Relaxed structures: CuSe

A uniaxial stress strained CuSe along [001]. Positive strain is tensile. The atoms and the rest of the lattice relaxed, so that the only stress is the imposed one.

CuSe (Cmcm), relaxed in PBE (VASP):
{"group": "Cmcm", "cell": {"a": 3.966, "b": 7.104, "c": 17.275}, "sites": [["Cu", "4c", 0, 0.4317, 0.25], ["Cu", "8f", 0, 0.3477, 0.6117], ["Se", "4c", 0, 0.2426, 0.75], ["Se", "8f", 0, 0.0151, 0.5702]]}

CuSe (Cmcm), +0.75% uniaxial strain along [001], relaxed in r2SCAN (VASP):
{"group": "Cmcm", "cell": {"a": 3.925, "b": 7.001, "c": 17.272}, "sites": [["Cu", "4c", 0, 0.4144, 0.25], ["Cu", "8f", 0, 0.3461, 0.6107], ["Se", "4c", 0, 0.2593, 0.75], ["Se", "8f", 0, 0.0133, 0.5695]]}

CuSe (Cmcm), +0.75% uniaxial strain along [001], relaxed in PBE (VASP):
{"group": "Cmcm", "cell": {"a": 3.964, "b": 7.092, "c": 17.406}, "sites": [["Cu", "4c", 0, 0.4298, 0.25], ["Cu", "8f", 0, 0.3463, 0.6117], ["Se", "4c", 0, 0.2445, 0.75], ["Se", "8f", 0, 0.0138, 0.5699]]}

CuSe (Cmcm), +1.5% uniaxial strain along [001], relaxed in r2SCAN (VASP):
{"group": "Cmcm", "cell": {"a": 3.923, "b": 6.991, "c": 17.401}, "sites": [["Cu", "4c", 0, 0.4129, 0.25], ["Cu", "8f", 0, 0.3445, 0.6109], ["Se", "4c", 0, 0.2608, 0.75], ["Se", "8f", 0, 0.0119, 0.5692]]}

CuSe (Cmcm), +1.5% uniaxial strain along [001], relaxed in PBE (VASP):
{"group": "Cmcm", "cell": {"a": 3.963, "b": 7.082, "c": 17.536}, "sites": [["Cu", "4c", 0, 0.4274, 0.25], ["Cu", "8f", 0, 0.3446, 0.6117], ["Se", "4c", 0, 0.2468, 0.75], ["Se", "8f", 0, 0.0123, 0.5696]]}

CuSe (Cmcm), +2.25% uniaxial strain along [001], relaxed in r2SCAN (VASP):
{"group": "Cmcm", "cell": {"a": 3.924, "b": 6.978, "c": 17.529}, "sites": [["Cu", "4c", 0, 0.4095, 0.25], ["Cu", "8f", 0, 0.3434, 0.6107], ["Se", "4c", 0, 0.2639, 0.75], ["Se", "8f", 0, 0.0108, 0.5689]]}

CuSe (Cmcm), +2.25% uniaxial strain along [001], relaxed in PBE (VASP):
{"group": "Cmcm", "cell": {"a": 3.963, "b": 7.069, "c": 17.665}, "sites": [["Cu", "4c", 0, 0.4234, 0.25], ["Cu", "8f", 0, 0.3436, 0.6117], ["Se", "4c", 0, 0.2506, 0.75], ["Se", "8f", 0, 0.0113, 0.5692]]}

CuSe (Cmcm), +2.25% uniaxial strain along [001], other dimensions held, relaxed in r2SCAN (VASP):
{"group": "Cmcm", "cell": {"a": 3.922, "b": 7.018, "c": 17.529}, "sites": [["Cu", "4c", 0, 0.41, 0.25], ["Cu", "8f", 0, 0.343, 0.6106], ["Se", "4c", 0, 0.2644, 0.75], ["Se", "8f", 0, 0.0109, 0.5689]]}

CuSe (Cmcm), +2.25% uniaxial strain along [001], other dimensions held, relaxed in PBE (VASP):
{"group": "Cmcm", "cell": {"a": 3.966, "b": 7.103, "c": 17.665}, "sites": [["Cu", "4c", 0, 0.4238, 0.25], ["Cu", "8f", 0, 0.3432, 0.6116], ["Se", "4c", 0, 0.2507, 0.75], ["Se", "8f", 0, 0.0112, 0.5693]]}
